Relaxed structures: Mg3FeAl9Si5

In Mg3FeAl9Si5, one Si atom in 15 (site 2 of 2) was replaced by As or Bi. All runs used one cell of 54 atoms, in which the atoms and the lattice relaxed.

Mg3FeAl9Si5 (P31m), relaxed in r2SCAN:
{"group": "P31m", "cell": {"a": 6.587, "c": 7.84}, "sites": [["Al", "3c", 0, 0.3752, 0.5], ["Al", "3c", 0, 0.7507, 0.2786], ["Al", "3c", 0, 0.7508, 0.7215], ["Fe", "1a", 0, 0, 0.5], ["Mg", "3c", 0, 0.4177, 0], ["Si", "1a", 0, 0, 0], ["Si", "2b", "1/3", "2/3", 0.2613], ["Si", "2b", "1/3", "2/3", 0.7386]]}

Mg3FeAl9Si5 (started in P31m), relaxed in PBEsol:
{"group": "P-62m", "cell": {"a": 6.593, "c": 7.807}, "sites": [["Al", "3f", 0, 0.6237, 0], ["Al", "6i", 0, 0.2487, 0.223], ["Fe", "1a", 0, 0, 0], ["Mg", "3g", 0, 0.5814, 0.5], ["Si", "1b", 0, 0, 0.5], ["Si", "4h", "1/3", "2/3", 0.2373]]}

Mg3FeAl9Si5 (started in P31m), relaxed in r2SCAN+SOC:
{"group": "P-62m", "cell": {"a": 6.587, "c": 7.84}, "sites": [["Al", "3g", 0, 0.3753, 0.5], ["Al", "6i", 0, 0.7507, 0.2785], ["Fe", "1b", 0, 0, 0.5], ["Mg", "3f", 0, 0.4177, 0], ["Si", "1a", 0, 0, 0], ["Si", "4h", "1/3", "2/3", 0.2612]]}

As substituting for Si (site 2 of 2) in Mg3FeAl9Si5 (P31m), 1 in 15, relaxed in r2SCAN:
{"group": "R3", "cell": {"a": 11.414, "c": 23.57}, "sites": [["Al", "9b", 0.0799, 0.5832, 0.4271], ["Al", "9b", 0.0805, 0.831, 0.5758], ["Al", "9b", 0.0812, 0.8311, 0.425], ["Al", "9b", 0.0827, 0.5833, 0.9074], ["Al", "9b", 0.0828, 0.8337, 0.9062], ["Al", "9b", 0.0833, 0.5812, 0.7604], ["Al", "9b", 0.1974, 0.4455, 0.5018], ["Al", "9b", 0.2049, 0.0815, 0.5002], ["Al", "9b", 0.2057, 0.0824, 0.1673], ["As", "3a", 0, 0, 0.7482], ["Fe", "9b", 0.0011, 0.6669, 0.1669], ["Mg", "9b", 0.19, 0.4679, 0.3316], ["Mg", "9b", 0.1927, 0.0546, 0.9993], ["Mg", "9b", 0.1952, 0.0573, 0.3334], ["Si", "3a", 0, 0, 0.0862], ["Si", "3a", 0, 0, 0.2465], ["Si", "3a", 0, 0, 0.42], ["Si", "3a", 0, 0, 0.5791], ["Si", "3a", 0, 0, 0.9098], ["Si", "9b", 0.0003, 0.3335, 0.9133], ["Si", "9b", 0.001, 0.6656, 0.3341], ["Si", "9b", 0.0021, 0.3348, 0.4203]]}

As substituting for Si (site 2 of 2) in Mg3FeAl9Si5 (P31m), 1 in 15, relaxed in PBEsol:
{"group": "R3", "cell": {"a": 11.423, "c": 23.472}, "sites": [["Al", "9b", 0.0789, 0.583, 0.0929], ["Al", "9b", 0.0813, 0.8315, 0.2423], ["Al", "9b", 0.0814, 0.8312, 0.0916], ["Al", "9b", 0.0825, 0.8326, 0.5739], ["Al", "9b", 0.0826, 0.5837, 0.5746], ["Al", "9b", 0.0831, 0.5815, 0.4264], ["Al", "9b", 0.201, 0.4503, 0.168], ["Al", "9b", 0.2055, 0.0812, 0.1669], ["Al", "9b", 0.2058, 0.0817, 0.8339], ["As", "3a", 0, 0, 0.4164], ["Fe", "9b", 0.0009, 0.667, 0.8335], ["Mg", "9b", 0.1898, 0.4682, 0.9984], ["Mg", "9b", 0.1925, 0.0536, 0.6661], ["Mg", "9b", 0.1945, 0.0559, 0.0001], ["Si", "3a", 0, 0, 0.0873], ["Si", "3a", 0, 0, 0.2458], ["Si", "3a", 0, 0, 0.5764], ["Si", "3a", 0, 0, 0.7535], ["Si", "3a", 0, 0, 0.9127], ["Si", "9b", 0.0005, 0.3336, 0.5792], ["Si", "9b", 0.0005, 0.6655, 0.0006], ["Si", "9b", 0.0022, 0.3348, 0.0875]]}

Bi substituting for Si (site 2 of 2) in Mg3FeAl9Si5 (P31m), 1 in 15, relaxed in r2SCAN:
{"group": "R3", "cell": {"a": 11.488, "c": 23.678}, "sites": [["Al", "9b", 0.0617, 0.5792, 0.4246], ["Al", "9b", 0.0782, 0.8297, 0.5768], ["Al", "9b", 0.0788, 0.8302, 0.4251], ["Al", "9b", 0.0808, 0.8317, 0.9067], ["Al", "9b", 0.0829, 0.5792, 0.9064], ["Al", "9b", 0.0837, 0.5738, 0.7637], ["Al", "9b", 0.1985, 0.4408, 0.5019], ["Al", "9b", 0.2005, 0.0791, 0.5007], ["Al", "9b", 0.2052, 0.0836, 0.1689], ["Bi", "3a", 0, 0, 0.7478], ["Fe", "9b", 0.0043, 0.6704, 0.1676], ["Mg", "9b", 0.1837, 0.4554, 0.3284], ["Mg", "9b", 0.1902, 0.0526, 0.9993], ["Mg", "9b", 0.1948, 0.4706, 0.0002], ["Si", "3a", 0, 0, 0.0871], ["Si", "3a", 0, 0, 0.2478], ["Si", "3a", 0, 0, 0.4194], ["Si", "3a", 0, 0, 0.5799], ["Si", "3a", 0, 0, 0.9096], ["Si", "9b", 0.0004, 0.33, 0.912], ["Si", "9b", 0.0012, 0.6701, 0.0002], ["Si", "9b", 0.005, 0.3365, 0.4204]]}

Bi substituting for Si (site 2 of 2) in Mg3FeAl9Si5 (P31m), 1 in 15, relaxed in PBEsol:
{"group": "R3", "cell": {"a": 11.495, "c": 23.571}, "sites": [["Al", "9b", 0.062, 0.5782, 0.4247], ["Al", "9b", 0.0789, 0.83, 0.425], ["Al", "9b", 0.0792, 0.8304, 0.5768], ["Al", "9b", 0.081, 0.8313, 0.9072], ["Al", "9b", 0.0828, 0.5809, 0.9075], ["Al", "9b", 0.083, 0.5751, 0.7623], ["Al", "9b", 0.2004, 0.4443, 0.5018], ["Al", "9b", 0.2023, 0.0791, 0.5008], ["Al", "9b", 0.2042, 0.0822, 0.1687], ["Bi", "3a", 0, 0, 0.7473], ["Fe", "9b", 0.004, 0.6702, 0.1676], ["Mg", "9b", 0.1823, 0.4547, 0.3285], ["Mg", "9b", 0.19, 0.0515, 0.9991], ["Mg", "9b", 0.1947, 0.4714, 0.0003], ["Si", "3a", 0, 0, 0.0875], ["Si", "3a", 0, 0, 0.2473], ["Si", "3a", 0, 0, 0.4202], ["Si", "3a", 0, 0, 0.5799], ["Si", "3a", 0, 0, 0.9087], ["Si", "9b", 0.001, 0.331, 0.9113], ["Si", "9b", 0.0012, 0.6705, 0.0003], ["Si", "9b", 0.0045, 0.3357, 0.4211]]}

Bi substituting for Si (site 2 of 2) in Mg3FeAl9Si5 (P31m), 1 in 15, relaxed in r2SCAN+SOC:
{"group": "R3", "cell": {"a": 11.488, "c": 23.674}, "sites": [["Al", "9b", 0.0619, 0.5792, 0.0913], ["Al", "9b", 0.0782, 0.8297, 0.2435], ["Al", "9b", 0.0788, 0.8302, 0.0918], ["Al", "9b", 0.0808, 0.8317, 0.5734], ["Al", "9b", 0.0829, 0.5793, 0.5731], ["Al", "9b", 0.0836, 0.5739, 0.4303], ["Al", "9b", 0.1983, 0.4406, 0.1687], ["Al", "9b", 0.2005, 0.0791, 0.1674], ["Al", "9b", 0.2051, 0.0835, 0.8355], ["Bi", "3a", 0, 0, 0.414], ["Fe", "9b", 0.0043, 0.6703, 0.8342], ["Mg", "9b", 0.1836, 0.4551, 0.995], ["Mg", "9b", 0.1902, 0.0526, 0.6659], ["Mg", "9b", 0.1949, 0.4706, 0.6668], ["Si", "3a", 0, 0, 0.086], ["Si", "3a", 0, 0, 0.2466], ["Si", "3a", 0, 0, 0.5761], ["Si", "3a", 0, 0, 0.7537], ["Si", "3a", 0, 0, 0.9144], ["Si", "9b", 0.0004, 0.3301, 0.5787], ["Si", "9b", 0.001, 0.67, 0.6669], ["Si", "9b", 0.005, 0.3365, 0.0871]]}
